Relaxed structures: HfSnO4

One point defect at a time was put into HfSnO4: O vacancy (next to 2 Hf and 1 Sn); Hf vacancy; Li interstitial. The perfect cell has 24 atoms. Its lattice was held, and the atoms relaxed.

A neutral Hf vacancy in HfSnO4 (Cmmm), 24-atom cell, spin-polarized, relaxed in PBE (VASP):
{"group": "Immm", "cell": {"a": 6.847, "b": 6.897, "c": 12.891}, "sites": [["Hf", "2b", 0, 0.5, 0.5], ["Hf", "4j", 0, 0.5, 0.2441], ["O", "4g", 0, 0.1793, 0], ["O", "4h", 0, 0.1973, 0.5], ["O", "8l", 0, 0.196, 0.2512], ["O", "8m", 0.1943, 0.5, 0.3754], ["O", "8m", 0.2079, 0.5, 0.1374], ["Sn", "4i", 0, 0, 0.1293], ["Sn", "4i", 0, 0, 0.3786]]}

A neutral Li interstitial in HfSnO4 (Cmmm), 24-atom cell, relaxed in PBE (VASP):
{"group": "C2", "cell": {"a": 9.719, "b": 12.891, "c": 6.847, "beta": 134.79}, "sites": [["Hf", "4c", 0.2389, 0.1281, 0.5033], ["Hf", "4c", 0.2437, 0.3751, 0.4982], ["Li", "2b", 0, 0.5591, 0.5], ["O", "4c", 0.0463, 0.8741, 0.7972], ["O", "4c", 0.0492, 0.6215, 0.7917], ["O", "4c", 0.0569, 0.1261, 0.8028], ["O", "4c", 0.0579, 0.3756, 0.808], ["O", "4c", 0.2438, 0.5038, 0.6885], ["O", "4c", 0.2463, 0.9988, 0.687], ["O", "4c", 0.2482, 0.2495, 0.3116], ["O", "4c", 0.2486, 0.7511, 0.2989], ["Sn", "4c", 0.2382, 0.9973, 0.98], ["Sn", "4c", 0.2434, 0.75, 0.9862]]}
